Crystal record: Y2TiNb3Ge4 (C222)

This crystal was modelled from YTa2Ge2 (I4/mmm) by replacing 75% of the Ta by Nb in an ordered pattern, then replacing Ta by Ti.

How was it computed?
Structure relaxed by r2SCAN in the program VASP. Relaxed separately: PBEsol (GPAW) and the machine-learned potential PET-OMat-S.

Computing times, on virtual CPUs of a shared Intel Xeon server
Method | k-points | One run
r2SCAN (VASP) | 6×6×6 | not given
r2SCAN (GPAW) | 6×6×6 | 5.9 min on 8 CPUs
PBEsol (GPAW) | 6×6×6 | 2.6 min on 6 CPUs
PET-OMat-S | n/a | under 1 s on 1 CPU
One run is the wall time to compute the 10-atom cell from scratch, at fixed geometry with those k-points, plus any analysis of its bands, orbitals and charges, which differs between methods.

The density of states is a broadened average over interpolated bands, and can be 20% or more from the value at the Fermi level itself. A review of the runs doubts the density of states, as the k-mesh, or the interpolation on it, may be too coarse.

Where are the atoms?
The crystal is orthorhombic, C222 (No. 21), with a = 5.687 Å, b = 11.988 Å, c = 5.687 Å. Its sites are Ge 8l (0.247, 0.1464, 0.247); Y 4k (1/4, 1/4, 0.748); Nb 2b (0, 1/2, 0), 2d (0, 0, 1/2), 2c (0, 1/2, 1/2); Ti 2a (0, 0, 0).

What is known of its stability?
At 0 K, PET-OMat-S finds no imaginary vibration in a supercell of 80 atoms.

What does the calculation predict?
Property | r2SCAN | PBEsol | PET-OMat-S
Formation energy (eV/atom) | −0.719 | −0.685 | −0.636
Volume per atom (Å³) | 19.39 | 18.86 | 19.64
Bulk modulus (GPa) | n/a | n/a | 116
Density of states at E_F (states/eV per atom) | 0.33 | 0.40 | n/a

It has no band gap in r2SCAN, and the states at the Fermi level are mainly Nb d and Ti d.